Relaxed structures: KBSi2O6

Hydrostatic pressure was applied to KBSi2O6. The atoms and the lattice relaxed at each pressure.

KBSi2O6 (P212121), relaxed in r2SCAN+D3(BJ)-ATM:
{"group": "P2_12_12_1", "cell": {"a": 4.682, "b": 9.919, "c": 10.411}, "sites": [["B", "4a", 0.2089, 0.2685, 0.3427], ["K", "4a", 0.1989, 0.4674, 0.6881], ["O", "4a", 0.0142, 0.1967, 0.6601], ["O", "4a", 0.0241, 0.6941, 0.5288], ["O", "4a", 0.0464, 0.3809, 0.3972], ["O", "4a", 0.1077, 0.2455, 0.2108], ["O", "4a", 0.1199, 0.9494, 0.5812], ["O", "4a", 0.1639, 0.1426, 0.4148], ["Si", "4a", 0.2123, 0.1083, 0.5654], ["Si", "4a", 0.234, 0.1986, 0.0758]]}

KBSi2O6 (P212121), at 1.5 GPa, relaxed in r2SCAN:
{"group": "P2_12_12_1", "cell": {"a": 4.662, "b": 9.881, "c": 10.379}, "sites": [["B", "4a", 0.208, 0.2685, 0.3425], ["K", "4a", 0.1977, 0.4679, 0.6876], ["O", "4a", 0.0148, 0.1975, 0.6609], ["O", "4a", 0.0235, 0.693, 0.5296], ["O", "4a", 0.0474, 0.3818, 0.3978], ["O", "4a", 0.1042, 0.246, 0.2106], ["O", "4a", 0.1168, 0.949, 0.582], ["O", "4a", 0.162, 0.1423, 0.4147], ["Si", "4a", 0.2114, 0.1081, 0.5656], ["Si", "4a", 0.2341, 0.1988, 0.076]]}

KBSi2O6 (P212121), at 1.5 GPa, relaxed in PBEsol:
{"group": "P2_12_12_1", "cell": {"a": 4.665, "b": 9.881, "c": 10.397}, "sites": [["B", "4a", 0.2065, 0.2681, 0.3424], ["K", "4a", 0.1971, 0.4679, 0.688], ["O", "4a", 0.0139, 0.1988, 0.6613], ["O", "4a", 0.0237, 0.6915, 0.5302], ["O", "4a", 0.0477, 0.3818, 0.3982], ["O", "4a", 0.1012, 0.2466, 0.2107], ["O", "4a", 0.1136, 0.949, 0.583], ["O", "4a", 0.1592, 0.1411, 0.4137], ["Si", "4a", 0.2101, 0.1086, 0.5654], ["Si", "4a", 0.2339, 0.1989, 0.0762]]}

KBSi2O6 (P212121), at 1.5 GPa, relaxed in r2SCAN+D3(BJ)-ATM:
{"group": "P2_12_12_1", "cell": {"a": 4.642, "b": 9.844, "c": 10.348}, "sites": [["B", "4a", 0.207, 0.2685, 0.3423], ["K", "4a", 0.1968, 0.4683, 0.6872], ["O", "4a", 0.0154, 0.1984, 0.6616], ["O", "4a", 0.0231, 0.6918, 0.5303], ["O", "4a", 0.0484, 0.3826, 0.3983], ["O", "4a", 0.1008, 0.2465, 0.2104], ["O", "4a", 0.1137, 0.9487, 0.5829], ["O", "4a", 0.16, 0.1419, 0.4146], ["Si", "4a", 0.2105, 0.1079, 0.5658], ["Si", "4a", 0.2341, 0.199, 0.0761]]}

KBSi2O6 (P212121), at 3 GPa, relaxed in r2SCAN:
{"group": "P2_12_12_1", "cell": {"a": 4.625, "b": 9.811, "c": 10.32}, "sites": [["B", "4a", 0.2063, 0.2686, 0.3422], ["K", "4a", 0.1959, 0.4687, 0.6867], ["O", "4a", 0.0159, 0.199, 0.6624], ["O", "4a", 0.0225, 0.6909, 0.5309], ["O", "4a", 0.0492, 0.3834, 0.3988], ["O", "4a", 0.0979, 0.2469, 0.2103], ["O", "4a", 0.1111, 0.9484, 0.5835], ["O", "4a", 0.1585, 0.1417, 0.4145], ["Si", "4a", 0.2098, 0.1078, 0.566], ["Si", "4a", 0.2343, 0.1992, 0.0762]]}

KBSi2O6 (P212121), at 3 GPa, relaxed in PBEsol:
{"group": "P2_12_12_1", "cell": {"a": 4.624, "b": 9.805, "c": 10.333}, "sites": [["B", "4a", 0.2048, 0.2682, 0.3421], ["K", "4a", 0.195, 0.4687, 0.687], ["O", "4a", 0.0153, 0.2004, 0.663], ["O", "4a", 0.0228, 0.6892, 0.5315], ["O", "4a", 0.0499, 0.3836, 0.3993], ["O", "4a", 0.0943, 0.2476, 0.2104], ["O", "4a", 0.1075, 0.9483, 0.5846], ["O", "4a", 0.1555, 0.1405, 0.4135], ["Si", "4a", 0.2084, 0.1082, 0.5659], ["Si", "4a", 0.234, 0.1993, 0.0765]]}

KBSi2O6 (P212121), at 3 GPa, relaxed in r2SCAN+D3(BJ)-ATM:
{"group": "P2_12_12_1", "cell": {"a": 4.605, "b": 9.777, "c": 10.291}, "sites": [["B", "4a", 0.2055, 0.2686, 0.342], ["K", "4a", 0.1952, 0.469, 0.6864], ["O", "4a", 0.0165, 0.1997, 0.6631], ["O", "4a", 0.0221, 0.6898, 0.5315], ["O", "4a", 0.0501, 0.3841, 0.3992], ["O", "4a", 0.0948, 0.2473, 0.2101], ["O", "4a", 0.1083, 0.9481, 0.5842], ["O", "4a", 0.1568, 0.1414, 0.4144], ["Si", "4a", 0.209, 0.1076, 0.5662], ["Si", "4a", 0.2344, 0.1994, 0.0764]]}

KBSi2O6 (P212121), at 4.5 GPa, relaxed in r2SCAN:
{"group": "P2_12_12_1", "cell": {"a": 4.591, "b": 9.748, "c": 10.267}, "sites": [["B", "4a", 0.2049, 0.2687, 0.3419], ["K", "4a", 0.1945, 0.4693, 0.6861], ["O", "4a", 0.017, 0.2003, 0.6637], ["O", "4a", 0.0217, 0.689, 0.5319], ["O", "4a", 0.0508, 0.3848, 0.3996], ["O", "4a", 0.0924, 0.2477, 0.21], ["O", "4a", 0.1061, 0.9478, 0.5847], ["O", "4a", 0.1557, 0.1412, 0.4144], ["Si", "4a", 0.2085, 0.1074, 0.5664], ["Si", "4a", 0.2345, 0.1996, 0.0765]]}

KBSi2O6 (P212121), at 4.5 GPa, relaxed in PBEsol:
{"group": "P2_12_12_1", "cell": {"a": 4.588, "b": 9.737, "c": 10.274}, "sites": [["B", "4a", 0.2033, 0.2684, 0.3418], ["K", "4a", 0.1934, 0.4694, 0.6862], ["O", "4a", 0.0164, 0.2017, 0.6645], ["O", "4a", 0.0217, 0.6873, 0.5327], ["O", "4a", 0.0517, 0.3851, 0.4003], ["O", "4a", 0.0884, 0.2485, 0.21], ["O", "4a", 0.1022, 0.9477, 0.5859], ["O", "4a", 0.1524, 0.14, 0.4134], ["Si", "4a", 0.2069, 0.1079, 0.5663], ["Si", "4a", 0.2343, 0.1997, 0.0767]]}

KBSi2O6 (P212121), at 4.5 GPa, relaxed in r2SCAN+D3(BJ)-ATM:
{"group": "P2_12_12_1", "cell": {"a": 4.573, "b": 9.716, "c": 10.238}, "sites": [["B", "4a", 0.2041, 0.2688, 0.3417], ["K", "4a", 0.1939, 0.4695, 0.6858], ["O", "4a", 0.0174, 0.2009, 0.6644], ["O", "4a", 0.0211, 0.6881, 0.5325], ["O", "4a", 0.0517, 0.3855, 0.4], ["O", "4a", 0.0895, 0.2481, 0.2099], ["O", "4a", 0.1035, 0.9475, 0.5854], ["O", "4a", 0.1541, 0.141, 0.4143], ["Si", "4a", 0.2077, 0.1072, 0.5666], ["Si", "4a", 0.2346, 0.1998, 0.0766]]}
